Relaxed structures: Ba3LaAu4

One point defect at a time was put into Ba3LaAu4: La-on-Ba antisite (8-fold site); Au-on-La antisite. The perfect cell has 32 atoms. Its lattice was held, and the atoms relaxed.

Ba3LaAu4 (P4/mmm), relaxed in r2SCAN:
{"group": "P4/mmm", "cell": {"a": 3.921, "c": 15.861}, "sites": [["Au", "2h", 0.5, 0.5, 0.1267], ["Au", "2h", 0.5, 0.5, 0.3991], ["Ba", "1a", 0, 0, 0], ["Ba", "2g", 0, 0, 0.2556], ["La", "1b", 0, 0, 0.5]]}

Ba3LaAu4 (P4/mmm), relaxed in PBEsol:
{"group": "P4/mmm", "cell": {"a": 3.855, "c": 15.597}, "sites": [["Au", "2h", 0.5, 0.5, 0.1265], ["Au", "2h", 0.5, 0.5, 0.3986], ["Ba", "1a", 0, 0, 0], ["Ba", "2g", 0, 0, 0.2549], ["La", "1b", 0, 0, 0.5]]}

Ba3LaAu4 (P4/mmm), relaxed in r2SCAN+SOC:
{"group": "P4/mmm", "cell": {"a": 3.915, "c": 15.81}, "sites": [["Au", "2h", 0.5, 0.5, 0.1263], ["Au", "2h", 0.5, 0.5, 0.3999], ["Ba", "1a", 0, 0, 0], ["Ba", "2g", 0, 0, 0.255], ["La", "1b", 0, 0, 0.5]]}

A neutral La-on-Ba antisite (8-fold site) in Ba3LaAu4 (P4/mmm), 32-atom cell, relaxed in r2SCAN:
{"group": "I4/mmm", "cell": {"a": 7.842, "c": 31.721}, "sites": [["Au", "16m", 0.2333, 0.2333, 0.06], ["Au", "16m", 0.2477, 0.2477, 0.3005], ["Ba", "2b", 0, 0, 0.5], ["Ba", "4c", 0, 0.5, 0], ["Ba", "4e", 0, 0, 0.129], ["Ba", "4e", 0, 0, 0.3739], ["Ba", "8g", 0, 0.5, 0.1264], ["La", "2a", 0, 0, 0], ["La", "4d", 0, 0.5, 0.25], ["La", "4e", 0, 0, 0.2505]]}

A neutral La-on-Ba antisite (8-fold site) in Ba3LaAu4 (P4/mmm), 32-atom cell, relaxed in PBEsol:
{"group": "I4/mmm", "cell": {"a": 7.711, "c": 31.193}, "sites": [["Au", "16m", 0.232, 0.232, 0.06], ["Au", "16m", 0.2468, 0.2468, 0.3008], ["Ba", "2b", 0, 0, 0.5], ["Ba", "4c", 0, 0.5, 0], ["Ba", "4e", 0, 0, 0.1294], ["Ba", "4e", 0, 0, 0.3746], ["Ba", "8g", 0, 0.5, 0.1261], ["La", "2a", 0, 0, 0], ["La", "4d", 0, 0.5, 0.25], ["La", "4e", 0, 0, 0.2502]]}

A neutral La-on-Ba antisite (8-fold site) in Ba3LaAu4 (P4/mmm), 32-atom cell, relaxed in r2SCAN+SOC:
{"group": "I4/mmm", "cell": {"a": 7.83, "c": 31.62}, "sites": [["Au", "16m", 0.2325, 0.2325, 0.0599], ["Au", "16m", 0.2474, 0.2474, 0.3002], ["Ba", "2b", 0, 0, 0.5], ["Ba", "4c", 0, 0.5, 0], ["Ba", "4e", 0, 0, 0.1291], ["Ba", "4e", 0, 0, 0.3742], ["Ba", "8g", 0, 0.5, 0.1261], ["La", "2a", 0, 0, 0], ["La", "4d", 0, 0.5, 0.25], ["La", "4e", 0, 0, 0.2503]]}

A neutral Au-on-La antisite in Ba3LaAu4 (P4/mmm), 32-atom cell, relaxed in r2SCAN:
{"group": "I4/mmm", "cell": {"a": 7.842, "c": 31.721}, "sites": [["Au", "2a", 0, 0, 0], ["Au", "16m", 0.2424, 0.2424, 0.4498], ["Au", "16m", 0.2494, 0.2494, 0.3142], ["Ba", "4d", 0, 0.5, 0.25], ["Ba", "4e", 0, 0, 0.1068], ["Ba", "4e", 0, 0, 0.2465], ["Ba", "4e", 0, 0, 0.379], ["Ba", "8g", 0, 0.5, 0.1232], ["La", "2b", 0, 0, 0.5], ["La", "4c", 0, 0.5, 0]]}

A neutral Au-on-La antisite in Ba3LaAu4 (P4/mmm), 32-atom cell, relaxed in PBEsol:
{"group": "I4/mmm", "cell": {"a": 7.711, "c": 31.193}, "sites": [["Au", "2a", 0, 0, 0], ["Au", "16m", 0.2499, 0.2499, 0.3143], ["Au", "16m", 0.25, 0.25, 0.0491], ["Ba", "4d", 0, 0.5, 0.25], ["Ba", "4e", 0, 0, 0.1109], ["Ba", "4e", 0, 0, 0.2479], ["Ba", "4e", 0, 0, 0.38], ["Ba", "8g", 0, 0.5, 0.1228], ["La", "2b", 0, 0, 0.5], ["La", "4c", 0, 0.5, 0]]}

A neutral Au-on-La antisite in Ba3LaAu4 (P4/mmm), 32-atom cell, relaxed in r2SCAN+SOC:
{"group": "I4/mmm", "cell": {"a": 7.83, "c": 31.62}, "sites": [["Au", "2a", 0, 0, 0], ["Au", "16m", 0.2468, 0.2468, 0.451], ["Au", "16m", 0.2497, 0.2497, 0.1858], ["Ba", "4d", 0, 0.5, 0.25], ["Ba", "4e", 0, 0, 0.1089], ["Ba", "4e", 0, 0, 0.2474], ["Ba", "4e", 0, 0, 0.3796], ["Ba", "8g", 0, 0.5, 0.123], ["La", "2b", 0, 0, 0.5], ["La", "4c", 0, 0.5, 0]]}
